K2GaCl5 (I4mm)

This crystal was built from Cs2InCl5 (I4mm) by replacing In by Ga, then replacing Cs by K.

We optimised the atoms and lattice with plane-wave r2SCAN in our DFT code, keeping the symmetry. We then ran the hybrid HSE06 (our DFT code) on the result. For comparison we relaxed it with PBEsol (VASP).

Computing times, on virtual CPUs of a shared AMD EPYC server
Method | k-points | One run
r2SCAN (our DFT code) | 5×5×5 | 43 s on 1 CPU
PBEsol (VASP) | 5×5×5 | not given
r2SCAN+D3(BJ)-ATM (our DFT code) | 5×5×5 | 20 s on 1 CPU
DD-RSH-CAM (VASP) | 3×3×3 | not given
HSE06 (our DFT code) | 3×3×3 | 49 s on 1 CPU
One run is the wall time to compute the 8-atom cell from scratch, at fixed geometry with those k-points, plus any analysis of its bands, orbitals and charges, which differs between methods. One run of DD-RSH-CAM (VASP) leaves out the run for its permittivity.

A machine-learned potential finds that this structure, once disturbed, distorts and gains at least 29 meV per atom.

Property | r2SCAN | HSE06 | PBEsol
Band gap (eV) | 4.08 | 4.95 | 3.51
Formation energy (eV/atom) | −1.800 | n/a | −1.591
Volume per atom (Å³) | 29.45 | n/a | 28.73
Harmonic-mean electron mass (m_e) | 0.640 | n/a | 0.592
Long-wavelength refractive index | 1.58 | n/a | 1.64

In r2SCAN the gap is direct; the valence edge is mainly Cl p; the conduction edge is mainly Ga s and Cl p. BLYP in our DFT code disagrees on the volume per atom, giving 33.72 Å³. The hybrid DD-RSH-CAM in the program VASP disagrees on the band gap, giving 7.37 eV. AK13 in the program VASP has no result, as it failed a test of convergence.

At 0 K, r2SCAN finds it unstable, with imaginary vibration at the zone centre (down to 37i cm⁻¹).

The crystal is tetragonal (I4mm). Its primitive cell in POSCAR format:
K2GaCl5
1.0
-3.633 3.633 4.4619
3.633 -3.633 4.4619
3.633 3.633 -4.4619
Cl Ga K
5 1 2
Direct
0.0355 0.0355 0
0.9586 0.5157 0
0.9586 0.9586 0.4429
0.5157 0.9586 0
0.5157 0.5157 0.5571
0.7905 0.7905 0
0.499 0.999 0.5
0.999 0.499 0.5